Relaxed structures: TlCdCrCl6

Films of TlCdCrCl6 with (11-20) faces were cut to different thicknesses. Each has the bulk's composition, and bare surfaces. The in-plane lattice was held at the bulk's, and all atoms relaxed.

TlCdCrCl6 (P312), spin-polarized, relaxed in HSE06:
{"group": "P312", "cell": {"a": 6.563, "c": 7.122}, "sites": [["Cd", "1f", "2/3", "1/3", 0.5], ["Cl", "6l", 0.3013, 0.0191, 0.3063], ["Cr", "1b", 0, 0, 0.5], ["Tl", "1c", "1/3", "2/3", 0]]}

The (11-20) surface of TlCdCrCl6 (P312), 6.5 Å film, spin-polarized, relaxed in HSE06:
18
Lattice="7.1224 0 0 0 11.3684 0 0 0 18.9376" pbc="T T F"
Cl 1.441 3.27 6.374
Cl 2.233 7.796 7.314
Cl 1.395 10.921 7.635
Cd 2.635 1.861 7.915
Cl 4.531 0.16 8.117
Cr 3.192 9.586 8.235
Tl 0.436 5.35 8.259
Cl 4.508 3.837 8.53
Cl 5.179 8.375 8.656
Cl 1.943 2.691 10.282
Cl 2.615 9.521 10.407
Cr 3.93 3.902 10.702
Tl 6.686 11.035 10.678
Cl 2.591 5.844 10.821
Cd 4.487 7.546 11.023
Cl 5.728 5.237 11.302
Cl 4.89 2.112 11.623
Cl 5.681 8.955 12.563

The (11-20) surface of TlCdCrCl6 (P312), 6.5 Å film, spin-polarized, relaxed in PBEsol:
18
Lattice="6.8382 0 0 0 11.2168 0 0 0 18.9376" pbc="T T F"
Cl 1.27 3.226 6.402
Cl 2.128 7.658 7.419
Cl 1.267 10.743 7.666
Cd 2.466 1.839 7.936
Cl 4.37 0.181 8.118
Cr 3.072 9.46 8.272
Tl 0.422 5.232 8.383
Cl 4.296 3.839 8.509
Cl 5.068 8.298 8.67
Cl 1.77 2.689 10.268
Cl 2.542 9.447 10.429
Tl 6.416 10.84 10.555
Cr 3.766 3.852 10.666
Cl 2.468 5.789 10.819
Cd 4.372 7.447 11.002
Cl 5.571 5.134 11.272
Cl 4.71 2.05 11.519
Cl 5.568 8.835 12.536

The (11-20) surface of TlCdCrCl6 (P312), 6.5 Å film, spin-polarized, relaxed in r2SCAN:
18
Lattice="6.9991 0 0 0 11.3059 0 0 0 18.9376" pbc="T T F"
Cl 1.264 3.216 6.396
Cl 2.248 7.699 7.436
Cl 1.348 10.82 7.654
Cd 2.541 1.852 7.914
Cl 4.487 0.203 8.081
Cr 3.189 9.54 8.27
Tl 0.401 5.29 8.357
Cl 4.346 3.886 8.484
Cl 5.214 8.37 8.683
Cl 1.785 2.717 10.255
Cl 2.653 9.539 10.454
Tl 6.598 10.943 10.58
Cr 3.81 3.887 10.668
Cl 2.512 5.856 10.856
Cd 4.458 7.505 11.024
Cl 5.651 5.167 11.284
Cl 4.751 2.046 11.502
Cl 5.735 8.869 12.542

The (11-20) surface of TlCdCrCl6 (P312), 9.7 Å film, spin-polarized, relaxed in HSE06:
27
Lattice="7.1224 0 0 0 11.3684 0 0 0 22.1756" pbc="T T F"
Cl 2.365 3.452 6.228
Cl 2.893 7.894 6.587
Cl 2.268 11.081 6.849
Tl 0.846 5.671 7.36
Cd 3.293 1.915 7.871
Cr 3.567 9.537 7.961
Cl 4.96 11.352 8.543
Cl 5.095 8.107 9.024
Cl 4.815 3.704 9.104
Cl 2.106 9.285 9.67
Cl 2.099 2.154 10.159
Cl 2.145 5.487 10.256
Cr 3.561 3.775 11.088
Cd 3.561 7.516 11.088
Tl 0 11.326 11.088
Cl 4.978 5.487 11.92
Cl 5.023 2.154 12.016
Cl 5.016 9.285 12.505
Cl 2.307 3.704 13.071
Cl 2.027 8.107 13.151
Cl 2.163 11.352 13.633
Cr 3.555 9.537 14.214
Cd 3.829 1.915 14.304
Tl 6.276 5.671 14.816
Cl 4.855 11.081 15.326
Cl 4.229 7.894 15.588
Cl 4.757 3.452 15.948

The (11-20) surface of TlCdCrCl6 (P312), 9.7 Å film, spin-polarized, relaxed in PBEsol:
27
Lattice="6.8382 0 0 0 11.2168 0 0 0 22.1756" pbc="T T F"
Cl 2.453 3.463 6.227
Cl 2.972 7.763 6.653
Cl 2.32 10.924 6.832
Tl 0.957 5.626 7.375
Cd 3.257 1.899 7.889
Cr 3.57 9.423 8.01
Cl 4.93 0.007 8.575
Cl 4.74 3.637 9.182
Cl 5.053 8.042 9.153
Cl 2.041 9.166 9.616
Cl 2.004 2.084 10.124
Cl 2.049 5.386 10.216
Cr 3.419 3.688 11.088
Cd 3.419 7.41 11.088
Tl 0 11.096 11.088
Cl 4.789 5.386 11.96
Cl 4.835 2.084 12.052
Cl 4.797 9.166 12.56
Cl 2.098 3.637 12.993
Cl 1.786 8.042 13.022
Cl 1.909 0.007 13.6
Cr 3.268 9.423 14.166
Cd 3.581 1.899 14.286
Tl 5.882 5.626 14.8
Cl 4.518 10.924 15.343
Cl 3.866 7.763 15.523
Cl 4.386 3.463 15.948

The (11-20) surface of TlCdCrCl6 (P312), 9.7 Å film, spin-polarized, relaxed in r2SCAN:
27
Lattice="6.9991 0 0 0 11.3059 0 0 0 22.1756" pbc="T T F"
Cl 2.248 3.478 6.304
Cl 2.843 7.792 6.668
Cl 2.239 11.008 6.845
Tl 0.701 5.662 7.461
Cd 3.239 1.907 7.88
Cr 3.539 9.475 7.983
Cl 4.924 -0.001 8.559
Cl 4.77 3.695 9.106
Cl 5.088 8.064 9.063
Cl 2.074 9.255 9.69
Cl 2.039 2.121 10.167
Cl 2.078 5.46 10.244
Cr 3.5 3.748 11.088
Cd 3.5 7.472 11.088
Tl 0 11.227 11.088
Cl 4.921 5.46 11.932
Cl 4.96 2.121 12.008
Cl 4.925 9.255 12.486
Cl 2.229 3.695 13.07
Cl 1.911 8.064 13.112
Cl 2.075 -0.001 13.617
Cr 3.46 9.475 14.192
Cd 3.76 1.907 14.296
Tl 6.298 5.662 14.714
Cl 4.76 11.008 15.33
Cl 4.157 7.792 15.507
Cl 4.751 3.478 15.872

The (11-20) surface of TlCdCrCl6 (P312), 13.0 Å film, spin-polarized, relaxed in HSE06:
36
Lattice="7.1224 0 0 0 11.3684 0 0 0 25.4136" pbc="T T F"
Cl 2.451 3.515 6.259
Cl 2.553 7.94 6.586
Cl 1.999 11.13 6.993
Tl 0.719 5.581 7.424
Cd 3.257 1.916 7.889
Cr 3.369 9.534 7.935
Cl 4.881 11.305 8.374
Cl 4.988 8.075 8.821
Cl 4.938 3.573 9.176
Cl 2.064 9.266 9.758
Cl 2.135 2.178 10.198
Cl 2.281 5.498 10.178
Tl 6.941 0.042 10.926
Cd 3.71 7.534 11.041
Cr 3.631 3.785 11.099
Cl 5.063 5.484 11.91
Cl 4.933 2.16 12.201
Cl 4.856 9.484 12.364
Cl 2.267 3.8 13.049
Cl 2.189 7.844 13.212
Cl 2.059 11.168 13.503
Cr 3.491 9.469 14.315
Cd 3.412 1.85 14.372
Tl 0.182 5.727 14.487
Cl 4.987 7.863 15.215
Cl 4.842 11.182 15.236
Cl 5.058 3.582 15.656
Cl 2.184 9.257 16.237
Cl 2.135 2.391 16.592
Cl 2.242 5.621 17.039
Cr 3.753 3.85 17.479
Cd 3.866 7.6 17.524
Tl 6.403 11.266 17.99
Cl 5.123 5.446 18.421
Cl 4.569 2.256 18.828
Cl 4.671 9.2 19.155

The (11-20) surface of TlCdCrCl6 (P312), 13.0 Å film, spin-polarized, relaxed in PBEsol:
36
Lattice="6.8382 0 0 0 11.2168 0 0 0 25.4136" pbc="T T F"
Cl 2.335 3.519 6.36
Cl 2.425 7.8 6.726
Cl 1.901 10.974 7.063
Tl 0.63 5.509 7.59
Cd 3.138 1.897 7.945
Cr 3.261 9.407 8.012
Cl 4.759 11.157 8.411
Cl 4.887 7.981 8.886
Cl 4.832 3.508 9.236
Cl 1.979 9.157 9.817
Cl 2.036 2.143 10.241
Cl 2.197 5.421 10.196
Tl 6.674 0.034 10.926
Cr 3.519 3.727 11.124
Cd 3.612 7.431 11.069
Cl 4.941 5.397 11.943
Cl 4.787 2.12 12.23
Cl 4.702 9.377 12.387
Cl 2.136 3.769 13.027
Cl 2.051 7.728 13.184
Cl 1.897 11.005 13.47
Cd 3.227 1.823 14.344
Cr 3.319 9.336 14.29
Tl 0.164 5.643 14.488
Cl 4.802 7.751 15.173
Cl 4.642 11.03 15.218
Cl 4.859 3.549 15.597
Cl 2.006 9.116 16.178
Cl 1.951 2.372 16.528
Cl 2.079 5.549 17.002
Cr 3.577 3.799 17.402
Cd 3.7 7.505 17.468
Tl 6.209 11.118 17.824
Cl 4.937 5.365 18.351
Cl 4.413 2.192 18.687
Cl 4.503 9.128 19.054

The (11-20) surface of TlCdCrCl6 (P312), 13.0 Å film, spin-polarized, relaxed in r2SCAN:
36
Lattice="6.9991 0 0 0 11.3059 0 0 0 25.4136" pbc="T T F"
Cl 2.348 3.566 6.355
Cl 2.491 7.846 6.692
Cl 1.906 11.064 7.064
Tl 0.571 5.569 7.571
Cd 3.2 1.917 7.906
Cr 3.319 9.48 7.982
Cl 4.849 11.261 8.322
Cl 4.99 8.057 8.868
Cl 4.947 3.52 9.201
Cl 2.042 9.221 9.823
Cl 2.288 5.465 10.15
Cl 2.117 2.138 10.232
Tl 6.814 0.03 10.855
Cr 3.617 3.754 11.113
Cd 3.697 7.484 11.067
Cl 5.058 5.449 11.942
Cl 4.895 2.121 12.234
Cl 4.786 9.466 12.376
Cl 2.213 3.813 13.037
Cl 2.104 7.774 13.18
Cl 1.941 11.102 13.471
Cd 3.302 1.831 14.346
Cr 3.382 9.407 14.3
Tl 0.185 5.683 14.558
Cl 4.882 7.791 15.181
Cl 4.711 11.118 15.264
Cl 4.957 3.568 15.591
Cl 2.052 9.173 16.212
Cl 2.009 2.404 16.546
Cl 2.151 5.608 17.092
Cr 3.68 3.827 17.432
Cd 3.799 7.57 17.507
Tl 6.428 11.222 17.842
Cl 5.093 5.411 18.35
Cl 4.508 2.194 18.721
Cl 4.651 9.219 19.059
